Relaxed structures: CoSi2

In CoSi2, one Co atom in 8 was replaced by Fe, Ag or Pt. All runs used one cell of 24 atoms, in which the atoms and the lattice relaxed.

Fe substituting for Co in CoSi2 (Fm-3m), 1 in 8, relaxed in PBEsol:
{"group": "Fm-3m", "cell": {"a": 10.631}, "sites": [["Co", "4b", 0, 0, 0.5], ["Co", "24d", 0, 0.25, 0.25], ["Fe", "4a", 0, 0, 0], ["Si", "32f", 0.1248, 0.1248, 0.1248], ["Si", "32f", 0.125, 0.125, 0.375]]}

Fe substituting for Co in CoSi2 (Fm-3m), 1 in 8, relaxed in r2SCAN:
{"group": "Fm-3m", "cell": {"a": 10.637}, "sites": [["Co", "4b", 0, 0, 0.5], ["Co", "24d", 0, 0.25, 0.25], ["Fe", "4a", 0, 0, 0], ["Si", "32f", 0.1247, 0.1247, 0.1247], ["Si", "32f", 0.125, 0.125, 0.375]]}

Ag substituting for Co in CoSi2 (Fm-3m), 1 in 8, relaxed in PBEsol:
{"group": "Fm-3m", "cell": {"a": 10.757}, "sites": [["Ag", "4a", 0, 0, 0], ["Co", "4b", 0, 0, 0.5], ["Co", "24d", 0, 0.25, 0.25], ["Si", "32f", 0.1233, 0.1233, 0.3767], ["Si", "32f", 0.1341, 0.1341, 0.1341]]}

Ag substituting for Co in CoSi2 (Fm-3m), 1 in 8, relaxed in r2SCAN:
{"group": "Fm-3m", "cell": {"a": 10.764}, "sites": [["Ag", "4a", 0, 0, 0], ["Co", "4b", 0, 0, 0.5], ["Co", "24d", 0, 0.25, 0.25], ["Si", "32f", 0.1233, 0.1233, 0.3767], ["Si", "32f", 0.1344, 0.1344, 0.1344]]}

Pt substituting for Co in CoSi2 (Fm-3m), 1 in 8, relaxed in PBEsol:
{"group": "Fm-3m", "cell": {"a": 10.729}, "sites": [["Co", "4b", 0, 0, 0.5], ["Co", "24d", 0, 0.25, 0.25], ["Pt", "4a", 0, 0, 0], ["Si", "32f", 0.124, 0.124, 0.376], ["Si", "32f", 0.132, 0.132, 0.132]]}

Pt substituting for Co in CoSi2 (Fm-3m), 1 in 8, relaxed in r2SCAN:
{"group": "Fm-3m", "cell": {"a": 10.734}, "sites": [["Co", "4b", 0, 0, 0.5], ["Co", "24d", 0, 0.25, 0.25], ["Pt", "4a", 0, 0, 0], ["Si", "32f", 0.124, 0.124, 0.376], ["Si", "32f", 0.1321, 0.1321, 0.1321]]}
